Relaxed structures: MnFeGe4

Films of MnFeGe4 with (100) faces were cut to different thicknesses. Each has the bulk's composition, and bare surfaces. The in-plane lattice was held at the bulk's, and all atoms relaxed.

The (100) surface of MnFeGe4 (I422), 5.9 Å film, spin-polarized, relaxed in PBE:
12
Lattice="5.9324 0 0 0 4.9641 0 0 0 17.8171" pbc="T T F"
Ge 1.465 1.283 6.722
Ge 4.468 3.682 6.722
Ge 4.894 1.187 7.558
Ge 1.038 3.777 7.558
Fe 2.966 2.482 8.317
Mn 2.966 0 8.427
Mn 0 2.482 9.39
Fe 0 0 9.5
Ge 1.928 1.295 10.26
Ge 4.005 3.669 10.26
Ge 4.431 1.199 11.095
Ge 1.502 3.765 11.095

The (100) surface of MnFeGe4 (I422), 8.9 Å film, spin-polarized, relaxed in PBE:
18
Lattice="5.9324 0 0 0 4.9641 0 0 0 20.7833" pbc="T T F"
Ge 1.153 1.551 6.5
Ge 4.779 3.413 6.5
Mn 2.966 0 7.395
Fe 2.966 2.482 7.721
Ge 5.016 1.195 8.234
Ge 0.916 3.769 8.234
Ge 1.974 1.198 9.487
Ge 3.959 3.766 9.487
Fe 0 0 10.392
Mn 0 2.482 10.392
Ge 3.959 1.198 11.296
Ge 1.974 3.766 11.296
Ge 0.916 1.195 12.55
Ge 5.016 3.769 12.55
Fe 2.966 2.482 13.062
Mn 2.966 0 13.389
Ge 4.779 1.551 14.283
Ge 1.153 3.413 14.283

The (100) surface of MnFeGe4 (I422), 11.9 Å film, spin-polarized, relaxed in PBE:
24
Lattice="5.9324 0 0 0 4.9641 0 0 0 23.7495" pbc="T T F"
Ge 1.114 1.697 6.369
Ge 4.819 3.267 6.369
Mn 2.966 0 7.292
Fe 2.966 2.482 7.615
Ge 5.011 1.255 8.249
Ge 0.921 3.709 8.249
Ge 2.002 1.29 9.465
Ge 3.931 3.674 9.465
Fe 0 0 10.276
Mn 0 2.482 10.454
Ge 3.902 1.218 11.306
Ge 2.03 3.746 11.306
Ge 0.936 1.264 12.444
Ge 4.996 3.7 12.444
Mn 2.966 0 13.296
Fe 2.966 2.482 13.474
Ge 4.968 1.192 14.284
Ge 0.965 3.772 14.284
Ge 2.045 1.227 15.5
Ge 3.888 3.737 15.5
Fe 0 0 16.135
Mn 0 2.482 16.458
Ge 4.08 0.785 17.381
Ge 1.853 4.179 17.381
